Crystal record: As4O4SSe (P4/mmm)

As4O4SSe was derived from Bi4O4SSe (P4/mmm; itself made from Bi2O2Se by substitution) by replacing Bi by As.

Method
Structure relaxed by r2SCAN in the program VASP. Relaxed separately: PBEsol (VASP) and the machine-learned potential SevenNet-l3i5.

Computing times, on virtual CPUs of a shared Intel Xeon server
Method | k-points | One run
r2SCAN (VASP) | 10×10×3 | not given
r2SCAN (GPAW) | 10×10×3 | 2.3 min on 8 CPUs
PBEsol (VASP) | 10×10×3 | not given
r2SCAN+rVV10 (VASP) | 10×10×3 | not given
SevenNet-l3i5 | n/a | under 1 s on 1 CPU
One run is the wall time to compute the 10-atom cell from scratch, at fixed geometry with those k-points, plus any analysis of its bands, orbitals and charges, which differs between methods.

A machine-learned potential finds that this structure, once disturbed, distorts and gains at least 253 meV per atom. The formation energy's elemental references include the S8 molecule. The density of states is a broadened average over interpolated bands, and can be 20% or more from the value at the Fermi level itself.

Structure
data_As4O4SSe
_symmetry_space_group_name_H-M 'P4/mmm'
_symmetry_Int_Tables_number 123
_cell_length_a 3.546
_cell_length_b 3.546
_cell_length_c 10.992
_cell_angle_alpha 90
_cell_angle_beta 90
_cell_angle_gamma 90
loop_
_atom_site_label
_atom_site_fract_x
_atom_site_fract_y
_atom_site_fract_z
O1 0 0.5 0.2547
S1 0.5 0.5 0.5
Se1 0 0 0
As1 0 0 0.3563
As2 0.5 0.5 0.1529

Properties
Formation energy (eV/atom): r2SCAN gives −0.455, PBEsol gives −0.593, SevenNet-l3i5 gives −0.522
Volume per atom (Å³): r2SCAN gives 13.82, PBEsol gives 13.53, SevenNet-l3i5 gives 14.44
Density of states at E_F (states/eV per atom): r2SCAN gives 0.03, PBEsol gives 0.04
Highest phonon at Γ (cm⁻¹): PBEsol gives 523, SevenNet-l3i5 gives 458

It has no band gap in r2SCAN, and the states at the Fermi level are mainly Se p.

Stability
At 0 K, PBEsol finds it unstable, with imaginary vibration at the zone centre (down to 205i cm⁻¹).